Relaxed structures: Zr3NiN

In Zr3NiN, every Zr atom was replaced by Ti, Sn or Hf. Each began in the structure of Zr3NiN, and the atoms and the lattice relaxed within its symmetry.

Zr3NiN (Cmcm), relaxed in optPBE-vdW (VASP):
{"group": "Cmcm", "cell": {"a": 3.329, "b": 11.127, "c": 8.833}, "sites": [["N", "4a", 0, 0, 0], ["Ni", "4c", 0, 0.2494, 0.25], ["Zr", "4c", 0, 0.0637, 0.75], ["Zr", "8f", 0, 0.3683, 0.5611]]}

Zr3NiN (Cmcm), relaxed in AM05 (SIESTA):
{"group": "Cmcm", "cell": {"a": 3.283, "b": 10.942, "c": 8.736}, "sites": [["N", "4a", 0, 0, 0], ["Ni", "4c", 0, 0.2491, 0.25], ["Zr", "4c", 0, 0.0645, 0.75], ["Zr", "8f", 0, 0.3674, 0.5609]]}

Ti3NiN (Cmcm), relaxed in PBEsol (our DFT code):
{"group": "Cmcm", "cell": {"a": 3.005, "b": 10.25, "c": 8.06}, "sites": [["N", "4a", 0, 0, 0], ["Ni", "4c", 0, 0.2509, 0.25], ["Ti", "4c", 0, 0.0566, 0.75], ["Ti", "8f", 0, 0.3698, 0.5563]]}

Ti3NiN (Cmcm), relaxed in optPBE-vdW (VASP):
{"group": "Cmcm", "cell": {"a": 3.048, "b": 10.4, "c": 8.161}, "sites": [["N", "4a", 0, 0, 0], ["Ni", "4c", 0, 0.2514, 0.25], ["Ti", "4c", 0, 0.0565, 0.75], ["Ti", "8f", 0, 0.3699, 0.5573]]}

Ti3NiN (Cmcm), relaxed in HSE06 (our DFT code):
{"group": "Cmcm", "cell": {"a": 3.005, "b": 10.338, "c": 8.069}, "sites": [["N", "4a", 0, 0, 0], ["Ni", "4c", 0, 0.25, 0.25], ["Ti", "4c", 0, 0.0574, 0.75], ["Ti", "8f", 0, 0.3706, 0.5591]]}

Sn3NiN (Cmcm), unstable to distortion according to a learned potential, relaxed in PBEsol (our DFT code):
{"group": "Cmcm", "cell": {"a": 3.299, "b": 11.955, "c": 8.652}, "sites": [["N", "4a", 0, 0, 0], ["Ni", "4c", 0, 0.2662, 0.25], ["Sn", "4c", 0, 0.0694, 0.75], ["Sn", "8f", 0, 0.355, 0.5627]]}

Sn3NiN (Cmcm), unstable to distortion according to a learned potential, relaxed in optPBE-vdW (VASP):
{"group": "Cmcm", "cell": {"a": 3.401, "b": 12.151, "c": 8.868}, "sites": [["N", "4a", 0, 0, 0], ["Ni", "4c", 0, 0.2667, 0.25], ["Sn", "4c", 0, 0.0705, 0.75], ["Sn", "8f", 0, 0.3558, 0.5622]]}

Sn3NiN (Cmcm), unstable to distortion according to a learned potential, relaxed in HSE06 (our DFT code):
{"group": "Cmcm", "cell": {"a": 3.295, "b": 11.987, "c": 8.692}, "sites": [["N", "4a", 0, 0, 0], ["Ni", "4c", 0, 0.268, 0.25], ["Sn", "4c", 0, 0.0681, 0.75], ["Sn", "8f", 0, 0.3557, 0.5621]]}

Hf3NiN (Cmcm), relaxed in optPBE-vdW (VASP):
{"group": "Cmcm", "cell": {"a": 3.282, "b": 11.0, "c": 8.702}, "sites": [["Hf", "4c", 0, 0.0627, 0.75], ["Hf", "8f", 0, 0.367, 0.5613], ["N", "4a", 0, 0, 0], ["Ni", "4c", 0, 0.2498, 0.25]]}

Hf3NiN (Cmcm), relaxed in AM05 (SIESTA):
{"group": "Cmcm", "cell": {"a": 3.239, "b": 10.831, "c": 8.595}, "sites": [["Hf", "4c", 0, 0.0633, 0.75], ["Hf", "8f", 0, 0.3664, 0.5607], ["N", "4a", 0, 0, 0], ["Ni", "4c", 0, 0.2495, 0.25]]}

Ti3NiN (Cmcm), held on the lattice of Zr3NiN, relaxed in r2SCAN (our DFT code):
{"group": "Cmcm", "cell": {"a": 3.311, "b": 11.093, "c": 8.795}, "sites": [["N", "4a", 0, 0, 0], ["Ni", "4c", 0, 0.247, 0.25], ["Ti", "4c", 0, 0.0616, 0.75], ["Ti", "8f", 0, 0.3798, 0.5611]]}

Ti3NiN (Cmcm), held on the lattice of Zr3NiN, relaxed in PBEsol (our DFT code):
{"group": "Cmcm", "cell": {"a": 3.286, "b": 10.962, "c": 8.722}, "sites": [["N", "4a", 0, 0, 0], ["Ni", "4c", 0, 0.248, 0.25], ["Ti", "4c", 0, 0.0602, 0.75], ["Ti", "8f", 0, 0.3794, 0.5582]]}

Ti3NiN (Cmcm), held on the lattice of Zr3NiN, relaxed in optPBE-vdW (VASP):
{"group": "Cmcm", "cell": {"a": 3.329, "b": 11.127, "c": 8.833}, "sites": [["N", "4a", 0, 0, 0], ["Ni", "4c", 0, 0.2483, 0.25], ["Ti", "4c", 0, 0.06, 0.75], ["Ti", "8f", 0, 0.3801, 0.5599]]}

Ti3NiN (Cmcm), held on the lattice of Zr3NiN, relaxed in HSE06 (our DFT code):
{"group": "Cmcm", "cell": {"a": 3.294, "b": 11.077, "c": 8.779}, "sites": [["N", "4a", 0, 0, 0], ["Ni", "4c", 0, 0.2429, 0.25], ["Ti", "4c", 0, 0.0616, 0.75], ["Ti", "8f", 0, 0.382, 0.5639]]}
